Orthorhombic V2CrCSb from first principles

The starting structure is that of Cr3CAs (Cmcm), with the Cr on one of its sites replaced by V, and As replaced by Sb.

Method
VASP relaxed the atoms and the lattice in PBE, with PBE PAW potentials (C, V_pv, Cr_pv, Sb), a 520 eV cutoff, Gaussian smearing of 0.1 eV and 5×5×4 k-points along the computed cell's own vectors. The spins are collinear and spin–orbit coupling is left out, so no moment has an orbital part. An atom's moment is the part within a sphere round it, so the atoms' moments needn't add up to the cell's. In a test, such moments on V to Ni lay typically 0.2 to 0.4 μB from measured ordered moments. In a test, a search of spin orders like the one below ended with antiparallel spins for three in four known antiferromagnets, and with parallel ones for seven in eight ferromagnets.

Computing times, on virtual CPUs of a shared Intel Xeon server
Method | k-points | Work | Runs | Total CPU time
PBE (VASP) | 5×5×4 | 1 cell of 20 atoms, relaxed | 11 | 6.9 h
A total includes any relaxation, mostly from another method's geometry, and further runs for band edges, spin states, other properties or references, whose cells and meshes can differ.

The PBE formation energy is against the pure elements, each relaxed by the same method, and has no fitted corrections. In a test on known compounds, such values lay typically 0.05 eV per atom from measured enthalpies, and over 0.18 in one case of ten. It doesn't show whether the crystal is stable against other compounds.

Results
Property | Method and value
Net spin moment of the 20-atom cell | PBE gives 0.00 μB
Formation energy | PBE gives −0.190 eV/atom
Volume | PBE gives 13.53 Å³ per atom

In PBE the state given has antiparallel spins that cancel, and no gap or one of under 0.1 eV. Its spins started with sizes of 3 μB on Cr. The cell was doubled to hold this order. The crystal was first relaxed from a start with parallel spins, and two other patterns of signs were then tried at that geometry. The lower lay 22 meV per atom of Cr below the first state, so it was relaxed in its turn and is the one given. The first had parallel spins, with a net moment of 3.94 μB for this cell. An order that wasn't tried may lie lower. The relaxation kept the symmetry of the atoms and their starting spins. Any distortions of under 0.02 Å were then averaged out.

Structure
The crystal is orthorhombic (Cmcm). Its 20-atom cell in extended XYZ format, in Å:
20
Lattice="1.5425 -5.6537 0 6.17 0 0 0 0 7.7582" pbc="T T T"
C 0 0 0
C 0 0 3.879
C 3.085 0 0
C 3.085 0 3.879
V 1.542 -1.264 7.358
V 3.085 -4.389 0.4
V 1.542 -1.264 4.279
V 3.085 -4.389 3.479
V 4.628 -1.264 7.358
V 6.17 -4.389 0.4
V 4.628 -1.264 4.279
V 6.17 -4.389 3.479
Cr 1.543 -5.293 5.819
Cr 3.085 -0.361 1.94
Cr 4.628 -5.293 5.819
Cr 6.17 -0.361 1.94
Sb 3.085 -2.976 5.819
Sb 1.542 -2.678 1.94
Sb 6.17 -2.976 5.819
Sb 4.628 -2.678 1.94

Spin moments in μB, in the same order of atoms:
PBE: 0.00 0.00 0.00 0.00 −0.01 −0.01 −0.01 −0.01 0.01 0.01 0.01 0.01 1.49 1.49 −1.49 −1.49 −0.01 −0.01 0.01 0.01